Computed properties of LaBi3Se4 (Pm-3m)

LaBi3Se4 was modelled from LaSe (Fm-3m) by replacing 75% of the La by Y in an ordered pattern, then replacing Y by Bi.

VASP relaxed the cell in LDA, with PBE PAW potentials (Se, La, Bi_d), a 450 eV cutoff, Gaussian smearing of 0.1 eV. A copy was also relaxed with the machine-learned potential PET-OMat-S and PBE (GPAW).

Computing times, on virtual CPUs of a shared server
Method | k-points | One run
LDA (VASP) | 7×7×7 | not given
PBE (GPAW) | 7×7×7 | 88 s on 2 CPUs
PET-OMat-S | n/a | under 1 s on 1 CPU
One run is the wall time to compute the 8-atom cell from scratch, at fixed geometry with those k-points, plus any analysis of its bands, orbitals and charges, which differs between methods.

A machine-learned potential finds that this structure, once disturbed, distorts and gains at least 72 meV per atom. The density of states is a broadened average over interpolated bands, and can be 20% or more from the value at the Fermi level itself.

The crystal is cubic (Pm-3m). Its primitive cell in POSCAR format:
LaBi3Se4
1.0
0 6.0609 0
0 0 6.0609
6.0609 0 0
Se La Bi
4 1 3
Direct
0.5 0.5 0.5
0.5 0 0
0 0.5 0
0 0 0.5
0 0 0
0 0.5 0.5
0.5 0 0.5
0.5 0.5 0

At 0 K, LDA finds almost no stiffness against one strain.

Property | Method and value
Formation energy (eV/atom) | LDA gives −0.609, PET-OMat-S gives −0.608, PBE gives −0.597
Volume per atom (Å³) | LDA gives 27.83, PET-OMat-S gives 29.63, PBE gives 29.77
Density of states within 0.4 eV of E_F (states/eV per atom) | LDA gives 0.67, PBE gives 0.70

It has no band gap in LDA.